Relaxed structures: La2MnPt4Si3

One point defect at a time was put into La2MnPt4Si3: La vacancy; La interstitial. The perfect cell has 30 atoms. Its lattice was held, and the atoms relaxed.

La2MnPt4Si3 (P-4m2), spin-polarized, not the ground state, relaxed in PBEsol:
{"group": "P-4m2", "cell": {"a": 4.258, "c": 9.974}, "sites": [["La", "2g", 0, 0.5, 0.755], ["Mn", "1a", 0, 0, 0], ["Pt", "1c", 0.5, 0.5, 0.5], ["Pt", "1d", 0, 0, 0.5], ["Pt", "2g", 0, 0.5, 0.1332], ["Si", "1b", 0.5, 0.5, 0], ["Si", "2g", 0, 0.5, 0.3726]]}

A neutral La vacancy in La2MnPt4Si3 (P-4m2), 30-atom cell, spin-polarized, not the ground state, relaxed in PBEsol:
29
Lattice="4.258 4.258 0 -8.5161 4.258 0 0 0 9.9736" pbc="T T T"
Si -2.104 2.121 0.029
Si 2.104 2.137 0.029
Si -2.129 6.387 0
Mn -0.004 0.103 0.07
Mn 0.004 4.155 0.07
Pt -2.151 4.243 1.331
Pt -6.365 4.273 1.331
Pt 2.129 4.258 1.357
La -4.261 6.401 2.443
La 0.003 6.373 2.443
Si -6.38 4.259 3.71
Si -2.136 4.258 3.71
Si 2.129 4.258 3.723
Pt 0.001 0.007 4.953
Pt -2.129 2.128 4.963
Pt 2.129 2.13 4.963
Pt -4.258 4.258 5.002
Pt -0.001 4.251 4.953
Pt -2.129 6.387 4.99
Si 0 2.129 6.2
Si -4.258 6.401 6.248
Si 0 6.373 6.248
La -6.369 4.264 7.533
La -2.147 4.252 7.533
La 2.129 4.258 7.527
Pt 0 2.129 8.573
Pt 0.003 6.323 8.664
Pt -4.261 6.451 8.664
Mn -4.258 4.258 9.949

A neutral La vacancy in La2MnPt4Si3 (P-4m2), 30-atom cell, spin-polarized, not the ground state, relaxed in r2SCAN:
29
Lattice="4.3017 4.3017 0 -8.6034 4.3017 0 0 0 10.0712" pbc="T T T"
Si -2.142 2.139 0.031
Si 2.142 2.162 0.031
Si -2.151 6.453 0.001
Mn 0.005 0.154 0.097
Mn -0.005 4.147 0.097
Pt -6.413 4.321 1.376
Pt -2.19 4.282 1.376
Pt 2.151 4.302 1.394
La -0.003 6.434 2.484
La -4.298 6.471 2.484
Si -6.442 4.3 3.771
Si -2.161 4.303 3.771
Si 2.151 4.302 3.776
Pt -0.004 0.014 4.996
Pt -2.163 2.152 5.003
Pt 0.004 4.288 4.996
Pt -6.44 6.451 5.003
Pt -2.151 6.453 5.044
Pt -4.302 4.302 5.061
Si 0 2.151 6.218
Si -0.005 6.433 6.292
Si -4.297 6.472 6.292
La -6.437 4.315 7.585
La -2.166 4.289 7.585
La 2.151 4.302 7.58
Pt 0 2.151 8.606
Pt -0.009 6.375 8.735
Pt -4.293 6.531 8.735
Mn -4.302 4.302 10.035

A neutral La interstitial in La2MnPt4Si3 (P-4m2), 30-atom cell, spin-polarized, not the ground state, relaxed in PBEsol:
31
Lattice="4.258 4.258 0 -8.5161 4.258 0 0 0 9.9736" pbc="T T T"
Pt 2.143 4.232 1.189
Pt -6.401 4.293 1.193
Pt -2.129 4.261 1.177
La -0.047 2.21 2.181
La -4.207 6.314 2.178
La -4.261 2.134 2.346
Si -6.435 3.782 3.482
Si -2.129 4.261 3.519
Si 2.172 4.746 3.474
La 2.136 2.137 4.261
Pt 0 0.013 4.767
Pt -4.286 4.229 4.789
Pt 0.029 4.291 4.787
Pt -2.111 2.308 4.896
Pt -2.153 6.213 4.896
Si -4.26 2.131 6.057
Si -0.059 2.272 6.218
Si -4.196 6.243 6.226
Pt 2.13 2.134 7.188
La -6.397 3.807 7.402
La -2.128 4.259 7.431
La 2.138 4.717 7.403
Pt -4.259 2.132 8.5
Pt -0.088 2.21 8.677
Pt -4.169 6.313 8.68
Si 2.129 2.132 9.837
Mn 0.002 0.004 9.854
Si -2.182 2.171 9.933
Mn -4.28 4.166 9.888
Mn 0.02 4.355 9.887
Si -2.075 6.352 9.932
